Relaxed structures: Ti2SnN

Films of Ti2SnN with (11-20) faces were cut to different thicknesses. Each has the bulk's composition, and bare surfaces. Indices refer to the conventional cell of the ordered crystal (R3m). The in-plane lattice was held at the bulk's, and all atoms relaxed.

Ti2SnN (R3m), relaxed in PBEsol:
{"group": "R3m", "cell": {"a": 3.074, "c": 20.508}, "sites": [["N", "3a", 0, 0, 0.3863], ["Sn", "3a", 0, 0, 0.5544], ["Ti", "3a", 0, 0, 0.7746], ["Ti", "3a", 0, 0, 0.9993]]}

The (11-20) surface of Ti2SnN (R3m), 4.6 Å film, relaxed in r2SCAN:
12
Lattice="7.1239 0.0049 0 -1.3459 5.1842 0 0 0 16.074" pbc="T T F"
Sn 4.667 0.45 6.469
Ti -0.613 2.712 6.611
N -0.069 4.544 6.587
Ti 1.888 1.187 6.654
N 0.605 1.971 8.037
Sn 3.934 2.952 8.037
Ti 1.302 4.054 8.037
Ti 5.718 5.112 8.037
Ti 1.888 1.187 9.42
Ti -0.613 2.712 9.463
N -0.069 4.544 9.487
Sn 4.667 0.45 9.605

The (11-20) surface of Ti2SnN (R3m), 4.6 Å film, relaxed in PBEsol:
12
Lattice="7.0625 -0.0002 0 -1.3379 5.1536 0 0 0 16.074" pbc="T T F"
Sn 4.629 0.417 6.479
Ti -0.626 2.7 6.626
N -0.067 4.521 6.587
Ti 1.877 1.189 6.668
N 0.6 1.97 8.037
Sn 3.905 2.923 8.037
Ti 1.283 4.013 8.037
Ti 5.669 5.105 8.037
Ti 1.877 1.189 9.406
Ti -0.626 2.7 9.448
N -0.067 4.521 9.487
Sn 4.629 0.417 9.595

The (11-20) surface of Ti2SnN (R3m), 6.1 Å film, relaxed in r2SCAN:
16
Lattice="7.1239 0.0049 0 -1.3459 5.1842 0 0 0 17.611" pbc="T T F"
Sn 4.703 0.396 6.244
Ti 1.909 1.179 6.595
Ti -0.623 2.699 6.586
N -0.063 4.549 6.656
Sn 3.952 2.942 7.755
Ti 7.061 0.005 8.04
N 0.595 1.999 8.007
Ti 1.276 4.025 8.097
Ti 1.949 1.433 9.514
Ti 6.388 2.597 9.571
N -0.078 4.591 9.604
Sn 4.625 0.35 9.856
Ti 0.05 0.107 11.025
N 0.61 1.957 10.955
Ti 1.236 3.771 11.016
Sn 4.03 2.988 11.367

The (11-20) surface of Ti2SnN (R3m), 6.1 Å film, relaxed in PBEsol:
16
Lattice="7.0625 -0.0002 0 -1.3379 5.1536 0 0 0 17.611" pbc="T T F"
Sn 4.657 0.375 6.314
Ti 1.892 1.184 6.617
Ti -0.635 2.687 6.614
N -0.066 4.528 6.66
Sn 3.913 2.915 7.803
N 0.6 1.988 8.017
Ti 7.011 0.009 8.056
Ti 1.262 3.987 8.094
Ti 1.931 1.41 9.517
Ti 6.342 2.586 9.555
N -0.069 4.565 9.594
Sn 4.582 0.338 9.808
Ti 0.034 0.11 10.997
N 0.603 1.951 10.951
Ti 1.223 3.761 10.994
Sn 3.988 2.952 11.297

The (11-20) surface of Ti2SnN (R3m), 7.7 Å film, relaxed in r2SCAN:
20
Lattice="7.1239 0.0049 0 -1.3459 5.1842 0 0 0 19.148" pbc="T T F"
Sn 4.697 0.392 6.237
Ti 1.904 1.192 6.637
Ti -0.598 2.677 6.579
N -0.055 4.541 6.662
Sn 3.974 2.923 7.782
N 0.599 1.999 8.045
Ti 5.714 5.181 8.033
Ti 1.288 4.017 8.066
Sn 4.607 0.374 9.574
Ti 1.906 1.435 9.574
Ti 6.432 2.607 9.574
N -0.097 4.597 9.574
N 0.599 1.999 11.103
Ti 1.288 4.017 11.082
Ti 5.714 5.181 11.115
Sn 3.974 2.923 11.366
Ti 1.904 1.192 12.511
N -0.055 4.541 12.486
Ti -0.598 2.677 12.569
Sn 4.697 0.392 12.911

The (11-20) surface of Ti2SnN (R3m), 7.7 Å film, relaxed in PBEsol:
20
Lattice="7.0625 -0.0002 0 -1.3379 5.1536 0 0 0 19.148" pbc="T T F"
Sn 4.656 0.371 6.273
Ti -0.616 2.666 6.615
Ti 1.893 1.19 6.655
N -0.058 4.52 6.668
Sn 3.933 2.899 7.817
Ti 7.004 0.004 8.048
N 0.602 1.989 8.051
Ti 1.271 3.984 8.075
Sn 4.57 0.36 9.574
Ti 1.888 1.418 9.574
Ti 6.38 2.589 9.574
N -0.088 4.571 9.574
Ti 7.004 0.004 11.1
N 0.602 1.989 11.097
Ti 1.271 3.984 11.073
Sn 3.933 2.899 11.331
Ti 1.893 1.19 12.493
Ti -0.616 2.666 12.533
N -0.058 4.52 12.48
Sn 4.656 0.371 12.875

The (11-20) surface of Ti2SnN (R3m), 9.2 Å film, relaxed in r2SCAN:
24
Lattice="7.1239 0.0049 0 -1.3459 5.1842 0 0 0 20.685" pbc="T T F"
Sn 4.713 0.409 6.206
Ti 1.913 1.177 6.64
Ti -0.585 2.676 6.604
N -0.048 4.538 6.675
Sn 3.965 2.94 7.719
Ti 5.713 5.173 8.038
N 0.612 1.991 8.057
Ti 1.294 4.015 8.092
Sn 4.614 0.346 9.541
Ti 1.917 1.423 9.547
Ti 6.414 2.599 9.572
N -0.093 4.592 9.598
Ti 7.087 0.007 11.113
N 0.58 1.999 11.087
Sn 3.941 2.938 11.144
Ti 1.244 4.015 11.138
Ti 1.967 1.423 12.593
Ti 6.386 2.581 12.647
N -0.06 4.584 12.628
Sn 4.638 0.348 12.966
N 0.625 1.946 14.01
Ti 1.24 3.769 14.045
Ti 0.088 0.084 14.081
Sn 4.04 3.001 14.479

The (11-20) surface of Ti2SnN (R3m), 9.2 Å film, relaxed in PBEsol:
24
Lattice="7.0625 -0.0002 0 -1.3379 5.1536 0 0 0 20.685" pbc="T T F"
Sn 4.667 0.382 6.251
Ti -0.602 2.663 6.637
Ti 1.899 1.178 6.665
N -0.053 4.516 6.687
Sn 3.927 2.909 7.763
N 0.61 1.983 8.068
Ti 1.278 3.982 8.103
Ti 5.664 5.151 8.06
Sn 4.576 0.337 9.551
Ti 1.899 1.41 9.554
Ti 6.364 2.586 9.575
N -0.085 4.568 9.601
Ti 7.033 0.009 11.11
N 0.584 1.991 11.084
Sn 3.907 2.914 11.134
Ti 1.23 3.987 11.131
Ti 1.947 1.406 12.582
Ti 6.333 2.574 12.625
N -0.059 4.559 12.617
Sn 4.596 0.332 12.922
Ti 0.067 0.086 14.048
N 0.616 1.939 13.997
Ti 1.23 3.755 14.02
Sn 3.999 2.959 14.434
